Computed properties of MnRh3Pt (P21/m)

The starting structure is a calculated one from the Alexandria database (agm005850358).

Method
PBEsol: plane-wave DFT, gave the structure
PET-OMat-S: machine-learned potential, relaxed for itself
r2SCAN: meta-GGA DFT, relaxed for itself

Computing times, on virtual CPUs of a shared Intel Xeon server
Method | k-points | One run
PBEsol | 5×8×5 | 81 s on 2 CPUs
r2SCAN | 5×8×5 | 95 s on 2 CPUs
PET-OMat-S | n/a | under 1 s on 1 CPU
PBEsol+DMFT (w2dynamics) | 10×6×6 | not given
One run is the wall time to compute the 10-atom cell from scratch, at fixed geometry with those k-points, plus any analysis of its bands, orbitals and charges, which differs between methods. DMFT's k-points and times are for primitive cells, which can have fewer atoms, and one run covers its bands and all the iterations of its loop.

The formation energy's elemental references include antiferromagnetic fcc Mn. The density of states is a broadened average over interpolated bands, and can be 20% or more from the value at the Fermi level itself. Bulk MnRh3Pt was computed with parallel spins. At its relaxed geometry under PBEsol, the lower of two antiparallel starts ends about 95 meV per magnetic atom lower, so the moment, gap and stability given are not the ground state's.

Structure
The crystal is monoclinic (P21/m). Its primitive cell in extended XYZ format, in Å:
10
Lattice="5.9332 0 0.0038 0 3.7995 0 -0.0907 0 6.0129" pbc="T T T"
Mn 0.3 2.85 2.024
Mn 5.543 0.95 3.993
Rh 1.34 2.85 4.496
Rh 4.502 0.95 1.521
Rh 2.653 2.85 0.885
Rh 3.19 0.95 5.132
Rh 4.959 2.85 5.748
Rh 0.884 0.95 0.268
Pt 3.9 2.85 3.309
Pt 1.943 0.95 2.707

Stability
At 0 K, PBEsol finds no imaginary vibration at the zone centre.

Properties
Property | PBEsol | PET-OMat-S | r2SCAN
Formation energy (eV/atom) | −0.098 | −0.132 | −0.212
Spin moment per atom (μB) | 0.49 | n/a | 0.58
Volume per atom (Å³) | 13.56 | 13.79 | 14.12
Bulk modulus (GPa) | 242 | 176 | 221
Density of states at E_F (states/eV per atom) | 1.18 | n/a | 1.06
Shear modulus (GPa) | 133 | 125 | 111

It has no band gap in PBEsol, and the states at the Fermi level are mainly Rh d and Mn d. The hybrid HSE06 in a DFT program has no result, as its electronic state failed the program's own checks. Dynamical mean-field theory (PBEsol+DMFT in w2dynamics; U = 6 eV and J = 0.76 eV on Mn d; U = 4.5 eV and J = 0.67 eV on Rh d) describes the paramagnet at 600 K. Such results depend on U and J. The paramagnet is a metal whose carriers scatter off the localised d electrons of Mn, so no mass enhancement is given. It has unscreened d moments of up to 3.3 μB.